Relaxed structures: NbWSe3Te

One point defect at a time was put into NbWSe3Te: Se vacancy (site 2 of 3); Te vacancy; W vacancy. The perfect cell has 24 atoms. Its lattice was held, and the atoms relaxed.

A neutral Te vacancy in NbWSe3Te (P3m1), 24-atom cell, relaxed in PBE+D3(BJ):
{"group": "P3m1", "cell": {"a": 6.782, "c": 13.01}, "sites": [["Nb", "1a", 0, 0, 0.7379], ["Nb", "3d", 0.0289, 0.5145, 0.7336], ["Se", "1a", 0, 0, 0.1293], ["Se", "1a", 0, 0, 0.3812], ["Se", "1c", "2/3", "1/3", 0.6306], ["Se", "3d", 0.166, 0.3319, 0.6033], ["Se", "3d", 0.5003, 0.0006, 0.3817], ["Se", "3d", 0.5004, 0.0007, 0.1288], ["Te", "3d", 0.1669, 0.3338, 0.8899], ["W", "1c", "2/3", "1/3", 0.2554], ["W", "3d", 0.1669, 0.3337, 0.2553]]}

A neutral W vacancy in NbWSe3Te (P3m1), 24-atom cell, relaxed in PBE+D3(BJ):
{"group": "P3m1", "cell": {"a": 6.782, "c": 13.01}, "sites": [["Nb", "1a", 0, 0, 0.7367], ["Nb", "3d", 0.0119, 0.506, 0.7355], ["Se", "1a", 0, 0, 0.1334], ["Se", "1a", 0, 0, 0.3782], ["Se", "1c", "2/3", "1/3", 0.6126], ["Se", "3d", 0.0024, 0.5012, 0.1297], ["Se", "3d", 0.0055, 0.5028, 0.3822], ["Se", "3d", 0.165, 0.3301, 0.6067], ["Te", "1c", "2/3", "1/3", 0.8826], ["Te", "3d", 0.1668, 0.3336, 0.8904], ["W", "3d", 0.1732, 0.3465, 0.2557]]}
